Computed properties of Ba4MgZnAs4 (I222)

The starting structure is that of Ba2ZnAs2 (Ibam), with half of the Zn replaced by Mg in one ordered arrangement.

Method
VASP relaxed the cell in PBE, with PBE PAW potentials (Mg, Zn, As, Ba_sv), a 450 eV cutoff, Gaussian smearing of 0.02 eV. That geometry also served for the hybrid HSE06@PBE (GPAW). A copy was also relaxed with the machine-learned potential PET-OMat-S.

Computing times, on virtual CPUs of a shared server
Method | k-points | One run
PBE (VASP) | 6×6×6 | not given
HSE06@PBE (GPAW) | 3×3×3 | 3.9 min on 4 CPUs
PET-OMat-S | n/a | under 1 s on 1 CPU
One run is the wall time to compute the 10-atom cell from scratch, at fixed geometry with those k-points, plus any analysis of its bands, orbitals and charges, which differs between methods.

The HSE06@PBE k-mesh misses a band edge, which was reached by a step of 0.28 eV along the PBE bands. A review of the runs doubts the band gap from HSE06@PBE (GPAW), as the step to a band edge, which was taken from another method's bands, may not hold here.

Structure
The crystal is orthorhombic (I222). Its primitive cell in POSCAR format:
Ba4MgZnAs4
1.0
-3.5337 -3.3383 6.7977
3.5337 3.3383 6.7977
-3.5337 3.3383 -6.7977
Mg Zn As Ba
1 1 4 4
Direct
0.5 0 0.5
0.5 0.5 0
0.8155 0.3655 0.9625
0.1845 0.1469 0.5499
0.597 0.6345 0.4501
0.403 0.8531 0.0375
0.0478 0.6039 0.9329
0.9522 0.8851 0.5561
0.329 0.3961 0.4439
0.671 0.1149 0.0671

Properties
Property | Method and value
Band gap (eV) | PBE gives 0.71, HSE06@PBE gives 1.37
Formation energy (eV/atom) | PBE gives −0.987, PET-OMat-S gives −0.982
Volume per atom (Å³) | PBE gives 32.08, PET-OMat-S gives 32.08
Bulk modulus (GPa) | PET-OMat-S gives 36
Harmonic-mean electron mass (m_e) | PBE gives 0.370

In PBE the gap is direct; the valence edge is mainly As p; the conduction edge is mainly Ba d.

Stability
At 0 K, PET-OMat-S finds no imaginary vibration in a supercell of 80 atoms.